Relaxed structures from a DFT study of Ga on Ba's site in BaTiO3 (R3m)

They can include metastable forms and reference structures, such as a clean host or a free molecule. Learned potentials proposed many of the starting structures, and made any amorphous part.

A periodic cell (Ba11GaO36Ti12, charge +1), relaxed in r2SCAN:
60
Lattice="-5.6797 6.5584 -4.6628 2.8399 8.198 4.6628 5.6797 6.5584 -4.6628" pbc="T T T"
Ba 0.039 9.854 -6.969
O 2.811 9.885 -6.984
O -2.868 9.813 -6.909
O -1.442 12.295 -6.898
O 1.391 12.32 -6.858
O -0.016 14.776 -6.897
O 1.444 17.26 -6.894
Ti 0.002 13.121 -5.999
Ti -2.731 8.272 -5.821
O -3.09 6.579 -4.616
Ba 0.006 6.556 -4.642
O 2.804 6.551 -4.61
O -1.457 8.981 -4.588
O 1.38 9.028 -4.563
O 4.24 9.053 -4.608
O -0.023 11.417 -4.564
Ba -2.835 11.482 -4.62
Ba 2.85 11.471 -4.64
O 1.472 13.991 -4.569
O 4.236 13.973 -4.571
Ba 0.008 16.373 -4.615
O 2.859 16.449 -4.579
Ti 5.677 9.749 -3.607
Ti 0.09 9.84 -3.519
Ti 2.893 14.705 -3.526
Ti -2.744 4.849 -3.403
Ba 0.157 13.04 -2.436
Ba 0.037 3.238 -2.282
O -1.45 5.755 -2.307
Ba -2.858 8.171 -2.325
Ba 2.864 8.183 -2.339
O 1.429 10.643 -2.255
O 2.862 13.113 -2.26
Ba 5.726 13.092 -2.306
O 1.371 5.764 -2.238
O -0.013 8.171 -2.229
O -1.462 10.711 -2.227
O 4.22 10.676 -2.223
O 1.354 15.59 -2.225
O 4.269 15.597 -2.24
O -2.839 13.258 -2.078
O -1.541 15.501 -2.097
Ti 0.062 6.548 -1.192
Ti -2.854 11.352 -1.168
Ti 2.927 11.473 -1.184
Ti 5.747 16.259 -1.168
Ga -1.919 14.233 -0.705
Ba 0.006 9.839 0.016
O 1.395 2.542 0.094
O -0.04 4.922 0.069
O 1.432 7.37 0.092
O 4.217 7.401 0.122
O 2.846 9.831 0.103
O 1.343 12.347 0.063
O 4.241 12.31 0.075
O 7.017 12.279 0.108
O -1.539 12.517 0.052
Ti 2.842 8.208 1.081
Ti 5.763 13.118 1.101
O 1.34 9.064 2.368

A periodic cell (Ba11GaO36Ti12, charge -1), relaxed in r2SCAN:
60
Lattice="-5.6797 6.5584 -4.6628 2.8399 8.198 4.6628 5.6797 6.5584 -4.6628" pbc="T T T"
Ba 0.058 9.846 -6.962
O -2.855 9.793 -6.922
O 2.823 9.789 -6.922
O 1.391 12.294 -6.912
Ti 3.003 8.227 -5.81
Ti -2.743 8.253 -5.832
Ti 0.11 13.059 -5.79
O 1.366 13.928 -4.656
O -2.888 6.514 -4.597
O 2.782 6.535 -4.605
Ba 0.037 6.562 -4.631
O -1.468 8.99 -4.643
O 1.374 9.029 -4.595
O 4.211 9.041 -4.636
Ba -2.806 11.469 -4.615
O -0.034 11.509 -4.648
Ba 2.872 11.47 -4.616
O 4.211 13.96 -4.616
Ba 0.034 16.382 -4.613
O 2.811 16.427 -4.648
Ti -2.748 4.973 -3.5
Ti 3.002 5.013 -3.519
Ti 5.788 9.721 -3.439
Ti 0.111 9.784 -3.428
Ti 2.948 14.703 -3.42
Ba 0.057 3.266 -2.284
O -1.471 5.717 -2.327
O 4.202 5.715 -2.275
O 1.374 5.758 -2.277
Ba -2.813 8.178 -2.291
O -0.033 8.235 -2.318
Ba 2.899 8.177 -2.288
O 5.66 8.247 -2.277
O 1.368 10.649 -2.321
O 7.049 10.646 -2.327
O -1.472 10.68 -2.277
O 4.209 10.682 -2.275
Ba 0.042 13.105 -2.288
O 2.813 13.144 -2.319
Ba 5.74 13.105 -2.278
O 4.208 15.547 -2.321
O 1.374 15.582 -2.267
Ti 0.115 6.503 -1.089
Ti -2.746 11.437 -1.09
Ti 2.953 11.423 -1.085
Ga -2.553 14.659 -0.054
O -0.028 4.961 0.002
O 1.369 7.373 0.008
O 2.814 9.874 0.018
O -1.474 12.282 0.015
O 4.211 12.284 0.014
O 1.4 2.488 0.064
O 4.203 7.409 0.067
Ba 0.037 9.834 0.05
O 1.369 12.311 0.062
O 7.042 12.278 0.057
Ti 2.947 8.147 1.274
O 2.818 6.579 2.341
O 1.369 9.036 2.358
O 4.222 8.996 2.354

A periodic cell (Ba11GaO36Ti12, atomic moments summing to 0.7 μB), relaxed in r2SCAN:
60
Lattice="-5.6797 6.5584 -4.6628 2.8399 8.198 4.6628 5.6797 6.5584 -4.6628" pbc="T T T"
Ba 0.042 9.85 -6.969
O 2.812 9.869 -6.984
O -2.875 9.807 -6.926
O 1.403 12.3 -6.891
Ti -2.738 8.244 -5.829
Ti 0.128 13.051 -5.822
Ti 3.001 8.134 -5.746
O 1.369 13.935 -4.659
Ba 0.016 6.553 -4.621
O 2.777 6.566 -4.618
O -1.473 8.973 -4.635
O 1.38 9.038 -4.605
O 4.216 9.055 -4.631
Ba -2.807 11.464 -4.619
O -0.034 11.508 -4.649
Ba 2.879 11.47 -4.601
O 4.215 13.976 -4.613
Ba 0.029 16.38 -4.597
O 2.83 16.456 -4.635
Ti 3.016 4.984 -3.49
Ti 5.758 9.685 -3.458
Ti -2.741 4.866 -3.427
Ti 0.119 9.775 -3.437
Ti 2.956 14.704 -3.419
Ba 0.099 13.064 -2.353
Ba 0.062 3.246 -2.259
O -1.457 5.744 -2.34
O 4.2 5.723 -2.269
O 1.371 5.777 -2.258
Ba -2.824 8.155 -2.311
O -0.019 8.243 -2.309
Ba 2.901 8.172 -2.287
O 5.663 8.26 -2.266
O 1.379 10.635 -2.318
O -1.477 10.704 -2.267
O 7.081 10.689 -2.286
O 2.827 13.145 -2.314
Ba 5.73 13.102 -2.268
O 1.359 15.577 -2.266
O 4.202 15.564 -2.313
O 4.212 10.68 -2.248
Ti 0.095 6.496 -1.097
Ti -2.811 11.378 -1.143
Ti 2.963 11.441 -1.087
Ga -2.145 14.36 -0.475
O -0.034 4.986 0.008
Ba 0.014 9.834 0.037
O 1.356 12.323 0.048
O 4.193 12.294 0.024
O -1.53 12.442 -0.002
O -0.208 14.737 0.01
O 1.396 2.537 0.092
O 1.401 7.383 0.064
O 4.192 7.419 0.108
O 2.823 9.863 0.065
O 7.01 12.279 0.082
Ti 2.895 8.17 1.182
O 1.325 9.072 2.363
O 2.834 6.68 2.488
O 4.155 8.952 2.492

A periodic cell (Ba11GaO36Ti12, charge +1), relaxed in r2SCAN:
60
Lattice="-5.6797 6.5584 -4.6628 2.8399 8.198 4.6628 5.6797 6.5584 -4.6628" pbc="T T T"
Ba 0.033 9.824 -6.971
O -2.851 9.833 -6.885
O 2.897 9.781 -6.9
O -1.433 12.284 -6.928
O 1.391 12.279 -6.891
O -0.016 14.755 -6.875
Ti -0.004 13.11 -6.006
Ba 0.011 6.564 -4.665
Ba 2.826 11.497 -4.678
Ba 0.025 16.391 -4.678
O 2.772 6.517 -4.559
O -1.568 8.933 -4.596
O 1.347 8.992 -4.612
O -0.051 11.401 -4.608
O 1.456 13.947 -4.587
O 4.245 13.926 -4.594
O 2.841 16.359 -4.604
O 4.108 9.098 -4.474
Ti 5.558 9.754 -3.613
Ti 2.859 14.721 -3.61
Ti 0.086 9.897 -3.498
Ba -2.895 8.188 -2.382
Ba 0.052 13.105 -2.377
O -1.355 15.61 -2.419
O -1.431 5.804 -2.31
Ba 2.822 8.172 -2.324
O 1.389 10.631 -2.336
O -4.156 10.731 -2.284
O -1.441 10.722 -2.256
O 2.861 13.096 -2.268
Ba 5.76 13.126 -2.301
O 4.415 15.567 -2.267
O 1.372 5.769 -2.225
O -0.019 8.181 -2.239
O 4.238 10.673 -2.235
O 1.444 15.585 -2.242
O -2.687 13.334 -1.898
Ti -0.048 6.549 -1.282
Ti 0.127 16.461 -1.261
Ti -2.805 11.46 -1.175
Ti 2.951 11.54 -1.2
Ti 5.699 16.401 -1.174
O 1.078 2.119 -0.072
O -0.471 14.643 -0.078
Ba 2.819 4.909 0.008
Ba 0.007 9.817 -0.001
O 4.217 12.28 0.037
O 1.328 12.377 0.041
O -0.008 4.806 0.066
O 4.205 7.336 0.055
O 2.778 9.815 0.052
O 7.032 12.254 0.099
O 1.442 7.381 0.193
O -1.408 12.131 0.172
Ti 2.895 8.215 1.008
Ti -0.111 13.06 1.049
Ti 5.808 13.182 1.096
Ba 2.837 11.534 2.287
O 1.691 9.036 2.788
Ga 3.366 8.498 3.789

A periodic cell (Ba11GaO36Ti12, atomic moments summing to 0.7 μB), relaxed in r2SCAN:
60
Lattice="-5.6797 6.5584 -4.6628 2.8399 8.198 4.6628 5.6797 6.5584 -4.6628" pbc="T T T"
O -2.824 9.828 -6.987
O 2.859 9.805 -6.962
O 1.459 12.256 -6.958
O 1.426 17.195 -6.988
O -1.394 12.275 -6.92
O 0.018 14.715 -6.926
Ti -0.086 13.142 -5.947
Ga 4.922 6.98 -4.945
O -4.196 8.99 -4.672
O 1.475 8.972 -4.657
O 2.863 16.416 -4.684
O 1.45 18.789 -4.684
O -2.785 6.53 -4.64
O 3.027 6.523 -4.631
O 4.363 8.863 -4.634
O -1.373 9.003 -4.622
O 0.026 11.418 -4.621
Ba 2.805 11.481 -4.638
O -1.403 13.915 -4.639
O 1.465 13.927 -4.63
Ti -3.024 5.001 -3.553
Ti 2.743 4.873 -3.462
Ti -0.121 9.883 -3.528
Ti 5.654 9.904 -3.462
Ti 2.71 14.69 -3.457
O 1.472 5.709 -2.351
O 4.306 10.604 -2.364
O -2.813 13.083 -2.363
O -1.385 5.73 -2.295
O 0.033 8.137 -2.288
Ba -2.89 8.2 -2.325
Ba 2.814 8.183 -2.308
O -1.369 10.616 -2.341
O 1.468 10.651 -2.291
Ba -0.039 13.096 -2.316
O 2.869 13.13 -2.344
Ba 5.646 13.11 -2.312
O 1.473 15.543 -2.345
O -1.358 15.574 -2.321
O 4.309 15.572 -2.304
Ba 2.77 18.041 -2.339
Ti -0.125 6.596 -1.205
Ti 5.513 16.485 -1.232
Ti 2.714 11.417 -1.105
Ti -2.923 11.475 -1.07
Ti -0.168 16.352 -1.139
O 0.006 4.836 0.026
Ba 2.804 4.903 0.005
O -1.371 7.337 -0.01
Ba -0.036 9.806 0.009
Ba 5.639 9.803 0.03
O 2.849 9.87 0.008
O -1.38 12.264 0.025
O 1.453 12.276 -0.01
O 4.314 12.325 0.024
Ba 2.808 14.741 0.003
O 1.463 7.391 0.073
Ti 2.819 8.057 1.19
Ba 2.802 11.459 2.334
O 1.531 8.951 2.475

A periodic cell (Ba25GaO78Ti26, charge +1), relaxed in r2SCAN:
130
Lattice="-2.8399 11.4772 -4.6628 -8.5196 -1.6396 -9.3255 -5.6797 6.5584 9.3255" pbc="T T T"
O -9.918 4.127 -11.556
O -9.963 9.032 -11.489
Ti -11.369 9.815 -10.634
O -8.538 3.308 -9.262
Ba -8.523 8.19 -9.28
O -9.966 5.76 -9.224
O -11.373 8.17 -9.214
O -12.809 10.665 -9.227
O -9.906 10.688 -9.214
O -7.115 10.655 -9.216
O -14.187 13.069 -9.233
Ti -8.531 1.488 -8.223
Ti -11.347 6.565 -8.236
Ti -8.507 11.466 -8.239
Ba -8.521 4.905 -6.976
Ba -11.342 9.832 -6.997
Ba -5.65 9.827 -6.951
O -8.527 0.015 -6.9
O -9.975 2.472 -6.899
O -7.071 2.485 -6.879
O -11.364 4.885 -6.877
O -5.676 4.897 -6.888
O -12.815 7.394 -6.873
O -9.917 7.387 -6.877
O -7.117 7.383 -6.88
O -8.512 9.805 -6.885
O -12.736 12.288 -6.883
O -9.947 12.301 -6.877
Ti -11.337 3.265 -5.917
Ti -5.684 3.263 -5.908
Ti -8.487 8.204 -5.888
Ti -11.308 13.096 -5.891
Ba -8.498 1.629 -4.659
O -5.667 1.619 -4.551
O -9.893 4.106 -4.564
O -7.103 4.11 -4.552
O -4.211 4.133 -4.553
Ba -11.331 6.548 -4.644
Ba -5.674 6.546 -4.638
O -12.773 9.024 -4.564
O -7.087 9.037 -4.556
O -4.331 8.99 -4.55
Ba -14.188 11.457 -4.625
Ba -8.503 11.466 -4.645
O -5.701 11.474 -4.588
O -12.851 13.982 -4.568
O -15.726 14.149 -4.585
O -8.511 6.527 -4.541
O -9.976 9.033 -4.547
O -11.364 11.449 -4.549
O -9.936 13.933 -4.545
Ti -8.471 4.92 -3.57
Ti -11.35 9.838 -3.569
Ti -5.608 9.86 -3.594
Ti -2.824 4.798 -3.484
Ti -14.111 14.679 -3.389
Ba -11.198 3.182 -2.414
Ba -5.657 3.263 -2.307
O -2.835 3.309 -2.255
Ba -14.187 8.139 -2.284
Ba -8.479 8.213 -2.321
Ba -2.837 8.204 -2.317
Ba -11.342 13.091 -2.297
Ba -5.673 13.098 -2.336
O -14.23 13.154 -2.303
O -12.804 15.595 -2.284
O -4.224 0.845 -2.212
O -8.492 3.235 -2.222
O -9.998 5.73 -2.205
O -7.086 5.744 -2.222
O -4.284 5.76 -2.227
O -11.386 8.142 -2.236
O -5.685 8.165 -2.209
O -12.815 10.675 -2.222
O -9.931 10.654 -2.216
O -7.139 10.686 -2.21
O -4.268 10.654 -2.225
O -8.53 13.089 -2.207
O -12.883 5.667 -2.07
Ti -2.778 1.536 -1.196
Ti -11.254 6.622 -1.158
Ti -5.659 6.563 -1.24
Ti -14.21 11.336 -1.15
Ti -8.512 11.478 -1.237
Ga -13.276 4.388 -0.689
Ba -8.49 4.905 0.024
Ba -2.852 4.905 0.023
Ba -11.357 9.841 0.034
Ba -5.672 9.832 0.01
Ba -8.501 14.735 0.032
O -4.301 2.481 0.122
O -1.42 2.505 0.079
O -11.607 4.932 0.078
O -5.695 4.884 0.117
O -9.96 7.332 0.09
O -7.143 7.385 0.124
O -4.247 7.384 0.115
O -12.801 7.465 0.11
O -8.535 9.782 0.122
O -12.764 12.321 0.094
O -9.969 12.308 0.12
O -7.085 12.297 0.126
O -11.379 14.728 0.093
Ti -5.663 3.271 1.099
Ti -8.46 8.222 1.148
Ti -11.368 13.107 1.09
Ti -5.657 13.093 1.082
Ba -11.375 6.544 2.349
Ba -5.657 6.552 2.346
O -9.962 9.016 2.434
O -7.1 9.005 2.434
O -5.686 11.442 2.444
Ba -8.522 11.461 2.366
O -9.903 13.989 2.416
O -7.149 4.107 2.456
O -4.252 4.109 2.451
O -8.524 6.514 2.456
O -7.119 13.998 2.451
O -8.518 16.539 2.609
Ti -5.649 9.853 3.444
Ti -8.478 4.929 3.467
Ti -8.527 14.625 3.514
Ba -8.529 8.184 4.691
O -8.49 13.172 4.735
O -7.083 5.71 4.772
O -4.287 5.744 4.821
O -5.66 8.161 4.79
O -7.119 10.67 4.774
Ti -5.681 6.559 5.753
O -7.167 7.418 7.047

A periodic cell (Ba25GaO78Ti26, charge -1), relaxed in r2SCAN:
130
Lattice="-2.8399 11.4772 -4.6628 -8.5196 -1.6396 -9.3255 -5.6797 6.5584 9.3255" pbc="T T T"
O -9.831 4.099 -11.454
O -9.848 9.002 -11.428
Ti -11.274 9.827 -10.554
Ba -8.434 8.184 -9.214
O -8.431 3.236 -9.117
O -9.876 5.736 -9.121
O -11.274 8.149 -9.122
O -12.725 10.663 -9.124
O -9.815 10.665 -9.12
O -7.028 10.66 -9.117
O -14.114 13.081 -9.118
Ti -8.434 1.576 -8.167
Ti -11.266 6.554 -8.139
Ti -8.432 11.463 -8.142
Ba -8.432 4.897 -6.888
Ba -11.267 9.828 -6.9
Ba -5.579 9.835 -6.878
O -8.431 -0.006 -6.768
O -9.885 2.458 -6.784
O -6.976 2.464 -6.781
O -11.276 4.876 -6.783
O -5.588 4.884 -6.787
O -12.714 7.384 -6.789
O -9.827 7.382 -6.791
O -7.034 7.383 -6.787
O -8.428 9.801 -6.79
O -12.67 12.299 -6.79
O -9.876 12.302 -6.786
Ti -11.264 3.26 -5.806
Ti -5.593 3.26 -5.804
Ti -8.415 8.193 -5.798
Ti -11.272 13.112 -5.797
Ba -8.429 1.625 -4.556
Ba -11.263 6.549 -4.557
Ba -5.592 6.55 -4.552
Ba -14.109 11.473 -4.551
Ba -8.429 11.466 -4.556
O -5.587 1.607 -4.452
O -9.826 4.1 -4.456
O -7.035 4.1 -4.453
O -4.144 4.102 -4.454
O -8.431 6.522 -4.455
O -12.67 9.022 -4.462
O -9.874 9.023 -4.46
O -6.992 9.021 -4.46
O -4.212 8.986 -4.468
O -11.274 11.439 -4.46
O -5.628 11.443 -4.472
O -15.497 13.91 -4.469
O -12.72 13.943 -4.454
O -9.836 13.936 -4.457
Ti -8.425 4.911 -3.468
Ti -2.749 4.906 -3.469
Ti -11.269 9.827 -3.472
Ti -5.541 9.858 -3.502
Ti -14.159 14.772 -3.501
Ba -11.275 3.271 -2.22
Ba -5.583 3.265 -2.214
Ba -14.111 8.181 -2.216
Ba -8.425 8.193 -2.223
Ba -2.748 8.205 -2.244
Ba -11.282 13.111 -2.225
Ba -5.571 13.096 -2.248
O -4.133 0.828 -2.123
O -8.434 3.243 -2.125
O -2.747 3.236 -2.129
O -12.686 5.731 -2.102
O -9.885 5.743 -2.13
O -6.994 5.74 -2.127
O -4.194 5.736 -2.126
O -11.277 8.157 -2.137
O -5.591 8.15 -2.122
O -4.183 10.641 -2.106
O -12.715 10.657 -2.129
O -9.836 10.66 -2.129
O -7.048 10.669 -2.122
O -14.114 13.072 -2.123
O -8.438 13.084 -2.125
O -12.663 15.587 -2.118
Ti -2.72 1.613 -1.14
Ti -11.287 6.544 -1.132
Ti -5.584 6.555 -1.141
Ti -14.116 11.466 -1.143
Ti -8.427 11.468 -1.144
Ga -14.059 4.891 -0.248
Ba -8.428 4.905 0.109
Ba -2.747 4.907 0.109
Ba -11.276 9.828 0.107
Ba -5.596 9.826 0.11
Ba -8.432 14.747 0.11
O -4.203 2.465 0.211
O -1.33 2.492 0.192
O -11.238 4.889 0.19
O -5.594 4.879 0.209
O -12.691 7.411 0.189
O -9.827 7.384 0.204
O -7.039 7.381 0.207
O -4.152 7.378 0.202
O -8.436 9.803 0.208
O -12.67 12.3 0.206
O -9.881 12.305 0.21
O -6.995 12.303 0.203
O -11.275 14.722 0.21
Ti -5.585 3.268 1.193
Ti -8.437 8.187 1.193
Ti -11.269 13.107 1.193
Ti -5.586 13.105 1.183
Ba -11.294 6.54 2.421
Ba -5.591 6.548 2.438
Ba -8.431 11.477 2.444
O -7.039 4.104 2.541
O -4.156 4.099 2.539
O -8.434 6.526 2.538
O -9.87 9.021 2.535
O -6.987 9.023 2.542
O -5.594 11.443 2.538
O -9.826 13.95 2.531
O -7.043 13.95 2.537
O -8.428 16.382 2.559
Ti -8.441 4.907 3.518
Ti -5.59 9.832 3.523
Ti -8.432 14.767 3.529
Ba -8.435 8.191 4.773
O -6.979 5.749 4.877
O -4.192 5.743 4.876
O -5.585 8.163 4.873
O -7.029 10.661 4.867
O -8.429 13.073 4.869
Ti -5.588 6.553 5.846
O -7.019 7.376 7.198

A periodic cell (Ba25GaO78Ti26, atomic moments summing to 0.7 μB), relaxed in r2SCAN:
130
Lattice="-2.8399 11.4772 -4.6628 -8.5196 -1.6396 -9.3255 -5.6797 6.5584 9.3255" pbc="T T T"
O -9.841 4.115 -11.47
O -9.888 9.019 -11.41
Ti -11.296 9.819 -10.565
O -8.461 3.293 -9.171
Ba -8.45 8.184 -9.209
O -9.891 5.748 -9.141
O -11.302 8.154 -9.128
O -12.74 10.659 -9.136
O -9.837 10.677 -9.13
O -7.042 10.652 -9.132
O -14.122 13.069 -9.139
Ti -8.458 1.505 -8.16
Ti -8.433 11.462 -8.156
Ti -11.272 6.558 -8.149
Ba -8.448 4.899 -6.893
Ba -11.271 9.819 -6.911
Ba -5.568 9.825 -6.872
O -8.459 0.015 -6.804
O -9.899 2.463 -6.807
O -6.999 2.477 -6.796
O -11.29 4.874 -6.792
O -5.601 4.889 -6.8
O -12.736 7.38 -6.789
O -9.842 7.375 -6.797
O -7.04 7.374 -6.798
O -8.438 9.797 -6.801
O -12.673 12.284 -6.798
O -9.883 12.294 -6.792
Ti -11.269 3.253 -5.825
Ti -5.614 3.253 -5.825
Ti -8.408 8.199 -5.804
Ti -11.257 13.091 -5.81
Ba -8.434 1.624 -4.564
Ba -11.262 6.537 -4.564
Ba -5.6 6.544 -4.555
Ba -8.434 11.458 -4.561
O -5.595 1.611 -4.47
O -9.828 4.094 -4.471
O -7.033 4.098 -4.463
O -4.141 4.12 -4.468
O -8.44 6.512 -4.46
O -12.69 9.013 -4.472
O -9.898 9.017 -4.465
O -7.018 9.019 -4.477
O -4.253 8.979 -4.467
Ba -14.119 11.446 -4.548
O -11.29 11.433 -4.465
O -5.649 11.459 -4.501
O -9.859 13.926 -4.462
O -12.757 13.953 -4.477
O -15.596 14.077 -4.494
Ti -8.414 4.903 -3.484
Ti -11.276 9.822 -3.483
Ti -5.532 9.861 -3.515
Ti -2.755 4.828 -3.43
Ti -14.08 14.677 -3.377
Ba -11.209 3.218 -2.27
Ba -5.598 13.092 -2.256
Ba -5.581 3.255 -2.22
O -2.76 3.285 -2.163
Ba -14.108 8.135 -2.209
Ba -8.419 8.195 -2.237
Ba -2.76 8.201 -2.242
O -14.146 13.13 -2.198
Ba -11.281 13.087 -2.219
O -12.712 15.586 -2.18
O -4.157 0.829 -2.138
O -8.43 3.229 -2.133
O -9.91 5.724 -2.129
O -7.009 5.732 -2.136
O -4.208 5.749 -2.14
O -11.305 8.123 -2.145
O -5.612 8.153 -2.124
O -9.856 10.645 -2.133
O -4.209 10.642 -2.131
O -12.74 10.663 -2.139
O -7.066 10.672 -2.127
O -8.456 13.078 -2.124
O -12.761 5.662 -2.017
Ti -5.591 6.553 -1.152
Ti -8.439 11.468 -1.154
Ti -2.704 1.556 -1.132
Ti -11.225 6.555 -1.1
Ti -14.133 11.364 -1.091
Ga -13.457 4.513 -0.427
Ba -8.43 4.896 0.103
Ba -2.775 4.902 0.105
Ba -11.285 9.825 0.107
Ba -5.606 9.819 0.1
Ba -8.438 14.732 0.112
O -4.229 2.471 0.207
O -1.358 2.506 0.161
O -11.452 4.888 0.159
O -5.618 4.875 0.204
O -9.87 7.335 0.185
O -7.066 7.373 0.209
O -4.173 7.373 0.2
O -12.724 7.451 0.192
O -8.459 9.777 0.204
O -12.685 12.31 0.186
O -9.895 12.299 0.204
O -7.013 12.29 0.205
O -11.3 14.719 0.185
Ti -5.597 3.261 1.183
Ti -8.425 8.192 1.203
Ti -11.291 13.101 1.177
Ti -5.59 13.092 1.169
Ba -11.31 6.527 2.419
Ba -5.594 6.541 2.437
Ba -8.45 11.454 2.443
O -7.07 4.098 2.538
O -4.177 4.097 2.535
O -8.45 6.51 2.538
O -9.889 9.008 2.522
O -7.014 9.003 2.529
O -5.61 11.433 2.527
O -9.824 13.977 2.51
O -7.047 13.965 2.534
O -8.412 16.48 2.667
Ti -8.43 4.908 3.532
Ti -5.588 9.833 3.519
Ti -8.436 14.657 3.58
Ba -8.446 8.174 4.771
O -8.423 13.136 4.832
O -6.998 5.709 4.866
O -4.208 5.733 4.891
O -5.583 8.15 4.876
O -7.045 10.66 4.861
Ti -5.592 6.538 5.851
O -7.087 7.405 7.135

A periodic cell (Ba11GaO36Ti12, charge +1), relaxed in r2SCAN:
60
Lattice="-5.6797 6.5584 -4.6628 2.8399 8.198 4.6628 5.6797 6.5584 -4.6628" pbc="T T T"
O 1.457 12.257 -6.98
O -2.88 9.779 -6.917
O -1.38 12.165 -6.855
Ti -0.109 13.116 -5.95
Ti 2.687 8.344 -5.876
Ga 5.123 7.475 -4.869
Ba -0.042 6.564 -4.658
O 1.41 8.936 -4.672
Ba 2.786 11.5 -4.652
O -1.413 13.881 -4.67
O 1.469 18.713 -4.662
O -1.484 9.019 -4.592
O 4.179 9.103 -4.626
O 0.024 11.39 -4.599
O 1.449 13.95 -4.633
O 2.891 16.307 -4.599
O 3.392 6.578 -4.523
Ti -3.008 5.011 -3.562
Ti 2.753 14.764 -3.572
Ti 2.83 4.947 -3.467
Ti -0.164 9.861 -3.524
Ti 5.634 9.994 -3.441
Ba -0.001 3.351 -2.378
O 1.529 5.771 -2.374
O 5.574 8.067 -2.389
Ba -2.932 8.18 -2.381
O -4.253 10.547 -2.382
Ba -0.025 13.084 -2.358
O -1.267 15.489 -2.413
O -1.374 5.743 -2.28
O 0.01 8.147 -2.274
Ba 2.787 8.23 -2.307
O -1.377 10.598 -2.313
O 1.487 10.649 -2.27
O 4.324 10.663 -2.317
O -2.813 13.016 -2.305
O 2.867 13.082 -2.293
Ba 5.735 13.178 -2.275
O 4.378 15.522 -2.254
O 1.454 15.562 -2.293
Ba 2.786 18.025 -2.34
O 5.672 18.002 -2.325
Ti -0.088 16.302 -1.282
Ti -0.124 6.617 -1.194
Ti 2.726 11.541 -1.205
Ti -2.854 11.621 -1.12
O 1.065 1.981 -0.09
O 0.067 4.867 0.016
Ba 2.797 4.936 0.009
O -1.392 7.329 0.018
Ba -0.011 9.838 -0.005
Ba 5.667 9.844 -0.028
O -1.389 12.254 0.015
O 1.472 12.267 -0.003
O 4.381 12.423 0.039
O 0.07 14.682 0.011
O 1.459 7.443 0.119
O 2.894 9.814 0.082
Ti 2.856 8.229 1.108
O 1.716 9.029 2.591

A periodic cell (Ba11GaO36Ti12, charge +1), relaxed in r2SCAN:
60
Lattice="-5.6797 6.5584 -4.6628 2.8399 8.198 4.6628 5.6797 6.5584 -4.6628" pbc="T T T"
O -2.749 9.908 -6.975
Ba -0.023 9.879 -7.017
O 1.532 12.307 -6.913
O 0.11 14.867 -6.902
Ti 0.127 13.061 -5.926
Ti -2.957 8.099 -5.758
Ti 2.701 8.241 -5.809
O -0.047 11.577 -4.787
O 1.437 9.036 -4.665
Ba -0.026 6.542 -4.64
O -2.788 6.565 -4.632
O 2.73 6.561 -4.566
O -4.221 9.043 -4.635
O -1.365 9.04 -4.601
Ba 2.836 11.449 -4.629
Ba -2.836 11.459 -4.624
O 1.463 13.951 -4.626
O 2.846 16.394 -4.583
O 4.293 8.965 -4.494
Ti 5.665 9.668 -3.484
Ti 2.756 14.851 -3.521
Ti 2.625 4.841 -3.399
Ti -0.08 9.734 -3.435
O 4.512 5.985 -2.724
Ba 0.017 13.109 -2.368
O -1.34 5.747 -2.268
Ba -2.823 8.196 -2.313
O 0.044 8.225 -2.33
Ba 2.822 8.199 -2.269
O -1.354 10.643 -2.302
O -4.177 10.717 -2.259
O 1.452 10.674 -2.294
O -2.69 13.038 -2.347
Ba 5.622 13.067 -2.348
O -1.277 15.612 -2.301
O 1.498 15.561 -2.3
O 4.348 15.567 -2.3
O 5.753 17.936 -2.267
Ba -0.061 3.181 -2.246
O 1.487 5.716 -2.233
O 4.241 10.648 -2.215
O 2.859 13.065 -2.244
Ti -2.849 11.57 -1.262
Ti 2.805 11.476 -1.244
Ti -0.118 6.461 -1.076
O 7.203 12.565 -0.099
O -0.008 4.927 0.038
O -1.391 7.366 0.009
O 4.228 7.421 0.002
Ba -0.005 9.826 -0.005
Ba 5.671 9.846 0.015
Ga 7.437 14.487 -0.022
O -1.348 12.288 0.076
O 1.404 12.316 0.065
O 4.263 12.271 0.111
O 1.44 7.405 0.158
O 2.771 9.8 0.187
Ti 2.884 8.138 1.115
Ti -0.037 13.109 1.05
O 1.65 8.744 2.911

A periodic cell (Ba11GaO36Ti12, charge -1), relaxed in r2SCAN:
60
Lattice="-5.6797 6.5584 -4.6628 2.8399 8.198 4.6628 5.6797 6.5584 -4.6628" pbc="T T T"
Ba 0 9.851 -7.002
O -2.837 9.8 -6.89
O 2.842 9.798 -6.894
O -1.422 12.295 -6.868
O 1.426 12.294 -6.873
O 0.004 14.765 -6.874
O 1.456 17.238 -6.894
Ti 0.003 13.108 -5.975
Ba 0.003 6.55 -4.657
Ba -2.841 11.47 -4.654
Ba 2.849 11.471 -4.653
Ba 0.002 16.401 -4.658
O -2.802 6.536 -4.572
O 2.807 6.535 -4.569
O -1.393 9.028 -4.562
O 1.396 9.032 -4.564
O -4.262 9.065 -4.578
O 4.267 9.06 -4.574
O 0.003 11.449 -4.567
O 1.449 13.955 -4.568
O 4.239 13.955 -4.566
O 2.846 16.375 -4.561
O 1.39 18.842 -4.581
Ti -0.001 9.832 -3.573
Ti 5.68 9.779 -3.593
Ti 2.834 14.752 -3.574
Ba -0.005 3.283 -2.326
Ba -2.855 8.194 -2.342
Ba 2.855 8.188 -2.346
Ba -0.009 13.116 -2.334
Ba 5.684 13.108 -2.326
O -1.393 5.759 -2.23
O 1.399 5.758 -2.231
O 0.001 8.175 -2.229
O -1.445 10.68 -2.237
O 1.445 10.674 -2.232
O 4.23 10.675 -2.227
O -2.836 13.115 -2.224
O 2.84 13.096 -2.235
O -1.404 15.584 -2.235
O 1.393 15.588 -2.238
O 4.292 15.589 -2.235
Ti -0.003 6.54 -1.239
Ti -2.845 11.49 -1.231
Ti 2.839 11.473 -1.23
Ti -0.02 16.384 -1.235
Ti 5.7 16.385 -1.237
Ba 0.003 9.838 0.003
O 0.003 4.897 0.101
O 1.447 7.395 0.102
O 4.233 7.403 0.092
O 2.839 9.822 0.101
O -1.379 12.281 0.085
O 1.394 12.315 0.096
O 4.293 12.313 0.102
Ti 2.844 8.19 1.085
Ti -0.042 13.139 1.065
Ti 5.721 13.14 1.068
O 1.411 9.023 2.434
Ga 2.825 8.165 4.33
